Tetragonal MgTaPt2 from first principles

The starting structure is a calculated one from the Alexandria database (agm003192751).

Method
The geometry is from r2SCAN (our DFT code, 500 eV cutoff) under symmetry constraints. Values from PBEsol (our DFT code) follow a separate relaxation.

Computing times, on virtual CPUs of a shared AMD EPYC server
Method | k-points | One run
r2SCAN (our DFT code) | 14×14×5 | 32 s on 1 CPU
PBEsol (our DFT code) | 14×14×5 | 22 s on 1 CPU
r2SCAN+SOC (VASP) | 14×14×5 | not given
r2SCAN+D3(BJ)-ATM (our DFT code) | 14×14×5 | 18 s on 1 CPU
SCAN+rVV10 (VASP) | 14×14×5 | not given
HSE06 (our DFT code) | 11×11×4 | 27 s on 4 CPUs
HISS (our DFT code) | 11×11×4 | 28 s on 4 CPUs
One run is the wall time to compute the 4-atom cell from scratch, at fixed geometry with those k-points, plus any analysis of its bands, orbitals and charges, which differs between methods.

The plasma energy is the unscreened one, from the bands' slopes on the Fermi surface, which was sampled on a fine grid of its own, and not on the k-mesh. It is not the plasmon's energy, which is shifted by transitions between bands. Among metals that have been measured, Drude fits to optical data mostly come within 10% of such values for simple and noble metals. They are up to about 40% lower for transition metals and their compounds, and lower still for strongly correlated ones. The mean over directions is a root mean square. Spin-orbit coupling can matter with Pt and Ta: in tests on metals with 5d elements, it lowered the plasma energy by 5% typically and 17% at most. The resistivity is only the part that phonons cause in a perfect, ordered crystal, by the Boltzmann equation with harmonic phonons and no thermal expansion. In tests, half of 74 compounds measured 1.1 to 2 times r2SCAN's value, or 1.2 to 2.1 times PBEsol's, in part from their defects. A quarter measured more, carbides often several times as much, and a few about a third less than was computed. Spin-orbit coupling is left out, and can matter with Pt or Ta: in tests with Ta, W, Re, Ir and Pt, leaving it out put the resistivity 4 to 36% low. The mean over directions is the inverse of the mean conductivity, and is near a polycrystal's value.

Structure
The crystal is tetragonal (P4/mmm). Its primitive cell in POSCAR format:
MgTaPt2
1.0
2.8735 0 0
0 2.8735 0
0 0 7.6655
Mg Ta Pt
1 1 2
Direct
0 0 0
0 0 0.5
0.5 0.5 0.2474
0.5 0.5 0.7526

Stability
At 0 K, r2SCAN finds no imaginary vibration in a supercell of 200 atoms.

Properties
Property | Method and value
Formation energy (eV/atom) | r2SCAN gives −0.799, PBEsol gives −0.753
Volume per atom (Å³) | r2SCAN gives 15.82, PBEsol gives 15.65
Resistivity from phonons at 300 K (mean over directions), in μΩ cm | r2SCAN gives 9.59, PBEsol gives 8.95
Drude plasma energy (mean over directions), in eV | r2SCAN gives 5.82, PBEsol gives 5.77

It has no band gap in r2SCAN, and the states at the Fermi level are mainly Ta d and Pt d. It has none in HSE06 or HISS either.